Relaxed structures: Ga5AlN6

In Ga5AlN6, one N atom in 18 (site 3 of 6) was replaced by O or P. All runs used one cell of 36 atoms, in which the atoms and the lattice relaxed.

O substituting for N (site 3 of 6) in Ga5AlN6 (Cm), 1 in 18, relaxed in PBEsol (Quantum ESPRESSO):
36
Lattice="-1.989 0 7.298 -5.8712 -4.7751 0.0014 5.8712 -4.7751 -0.0014" pbc="T T T"
Ga 3.147 -6.367 0.394
Ga -2.72 -4.776 0.399
Ga 3.151 -3.183 0.398
Ga 0.434 -7.955 0.804
Ga 0.434 -4.779 0.804
Ga 0.447 -1.592 0.863
N 1.43 -6.367 1.325
N -4.444 -4.772 1.323
N 1.428 -3.186 1.321
N -1.289 -7.956 1.723
N -1.29 -4.777 1.723
N -1.29 -1.592 1.718
Ga -1.424 -6.367 2.847
Ga 4.449 -4.771 2.841
Ga -1.422 -3.187 2.843
Ga 1.705 -6.367 3.253
Ga -4.157 -4.772 3.252
Ga 1.714 -3.186 3.251
N -3.159 -6.367 3.756
N 2.72 -4.781 3.751
N -3.151 -3.178 3.752
N -0.013 -6.367 4.213
N -5.883 -4.775 4.216
N -0.012 -3.183 4.215
Al -0.076 -1.592 5.241
Al -0.124 -7.956 5.263
Al -0.124 -4.778 5.263
Ga -2.834 -6.367 5.677
Ga 3 -4.721 5.659
Ga -2.871 -3.237 5.66
O -1.75 -1.592 6.13
N -1.806 -7.962 6.164
N -1.806 -4.772 6.164
N -4.595 -6.367 6.562
N 1.275 -4.776 6.559
N -4.597 -3.182 6.561

P substituting for N (site 3 of 6) in Ga5AlN6 (Cm), 1 in 18, relaxed in PBEsol (Quantum ESPRESSO):
36
Lattice="-2.0079 0 7.3561 -5.9227 -4.8122 0.0026 5.9227 -4.8122 -0.0026" pbc="T T T"
Ga 3.186 -6.416 0.394
Ga -2.762 -4.838 0.408
Ga 3.161 -3.183 0.406
Ga 0.442 -8.022 0.802
Ga 0.442 -4.81 0.802
Ga 0.435 -1.604 1.034
N 1.439 -6.416 1.334
N -4.469 -4.797 1.361
N 1.454 -3.223 1.359
N -1.302 -8.025 1.735
N -1.302 -4.808 1.735
N -1.35 -1.604 1.814
Ga -1.419 -6.416 2.86
Ga 4.483 -4.8 2.896
Ga -1.439 -3.22 2.899
Ga -4.159 -4.79 3.245
Ga 1.763 -3.231 3.243
Ga 1.73 -6.416 3.278
N -3.183 -6.416 3.782
N 2.729 -4.796 3.757
N -3.193 -3.225 3.759
N -0.007 -6.416 4.248
N -5.87 -4.779 4.196
N 0.053 -3.241 4.194
Al 0.154 -1.604 5.159
Al -0.149 -8.031 5.298
Al -0.149 -4.802 5.298
Ga -2.809 -6.416 5.719
Ga 2.908 -4.637 5.684
Ga -3.014 -3.384 5.687
N -1.831 -7.99 6.207
N -1.831 -4.842 6.207
P -1.831 -1.604 6.208
N -4.547 -6.416 6.612
N 1.203 -4.775 6.632
N -4.719 -3.245 6.635
